Crystal record: Pb2TeSe6 (C2/m)

This crystal was built from Sn2TeSe6 (C2/m) by replacing Sn by Pb.

r2SCAN+rVV10: meta-GGA DFT (VASP), gave the structure
rev-vdW-DF2: plane-wave DFT (VASP), relaxed for itself

Computing times, on virtual CPUs of a shared AMD EPYC server
Method | k-points | One run
r2SCAN+rVV10 (VASP) | 8×4×8 | 3 min on 12 CPUs
rev-vdW-DF2 (VASP) | 8×4×8 | 2.1 min on 8 CPUs
r2SCAN+rVV10 (VASP, second run) | 8×4×8 | 4.7 min on 2 CPUs
HSE06 (VASP) | 5×2×5 | 21 min on 16 CPUs
One run is the wall time to compute the 9-atom cell from scratch, at fixed geometry with those k-points, plus any analysis of its bands, orbitals and charges, which differs between methods.

An atom moved by 0.9 Å as the cell relaxed, so its bonds may not be those that it was built with. The cell's proportions changed by 48% as it relaxed. A machine-learned potential finds that this structure, once disturbed, distorts and gains at least 16 meV per atom. The density of states is a broadened average over interpolated bands, and can be 20% or more from the value at the Fermi level itself.

The crystal is monoclinic (C2/m). Its primitive cell in extended XYZ format, in Å:
9
Lattice="0 4.0144 0 -1.2604 0 8.9222 6.8394 -2.0072 0.9596" pbc="T T T"
Se 2.361 0 1.472
Se 3.218 2.007 8.41
Se 0.887 0 5.743
Se 4.692 2.007 4.139
Se -0.069 2.007 7.12
Se 5.648 0 2.761
Pb 3.92 0 6.604
Pb 1.659 2.007 3.278
Te 0 0 0

Method | Formation energy (eV/atom) | Volume per atom (Å³) | Density of states at E_F (states/eV per atom)
r2SCAN+rVV10 | −0.164 | 27.76 | 0.18
rev-vdW-DF2 | −0.141 | 27.89 | 0.28

It has no band gap in r2SCAN+rVV10, and the states at the Fermi level are mainly Se p.